Na3BrI2 (Cm)

Na3BrI2 was built from Ag3BrI2 (Imm2) by replacing Ag by Na, then rearranging the Br and I atoms into a pattern of space group P1.

We optimised the atoms and lattice with plane-wave PBEsol in VASP, keeping the symmetry. We then ran the hybrid HSE06 (VASP) on the result. For comparison we relaxed it with the machine-learned potential PET-OMat-S.

Computing times, on virtual CPUs of a shared Intel Xeon server
Method | k-points | One run
PBEsol (VASP) | 3×4×4 | not given
r2SCAN (Quantum ESPRESSO) | 3×4×4 | 4.4 min on 16 CPUs
MVS (VASP) | 3×4×4 | not given
DD-RSH-CAM (VASP) | 2×2×2 | not given
HSE06 (VASP) | 2×2×2 | not given
PET-OMat-S | n/a | under 1 s on 1 CPU
One run is the wall time to compute the 12-atom cell from scratch, at fixed geometry with those k-points, plus any analysis of its bands, orbitals and charges, which differs between methods. One run of DD-RSH-CAM (VASP) leaves out the run for its permittivity.

Spin-orbit coupling is left out of the properties listed below, though the crystal holds I. The formation energy's elemental references include the Br2 molecule and the I2 molecule.

data_Na3BrI2
_symmetry_space_group_name_H-M 'Cm'
_symmetry_Int_Tables_number 8
_cell_length_a 8.373
_cell_length_b 14.567
_cell_length_c 8.415
_cell_angle_alpha 90
_cell_angle_beta 108.93
_cell_angle_gamma 90
loop_
_atom_site_label
_atom_site_fract_x
_atom_site_fract_y
_atom_site_fract_z
Br1 0.2989 0.3342 0.8697
I1 0.2997 0.1703 0.3637
Na1 0.1591 0.1775 0.9802
Na2 0.1806 0.3343 0.5147
Na3 0.6869 0 0.9811
Na4 0.176 0 0.4918
I2 0.2983 0 0.8732
I3 0.7953 0 0.364

Band gap (eV): PBEsol gives 3.58, HSE06 gives 4.67
Formation energy (eV/atom): PBEsol gives −1.408, PET-OMat-S gives −1.427
Volume per atom (Å³): PBEsol gives 40.45, PET-OMat-S gives 42.57
Bulk modulus (GPa): PET-OMat-S gives 12

In PBEsol the gap is direct in this ordered cell; the valence edge is mainly I p; the conduction edge is mainly Na s and I s. The hybrid DD-RSH-CAM in the program VASP disagrees on the band gap, giving 6.45 eV.

At 0 K, PET-OMat-S finds no imaginary vibration at the zone centre.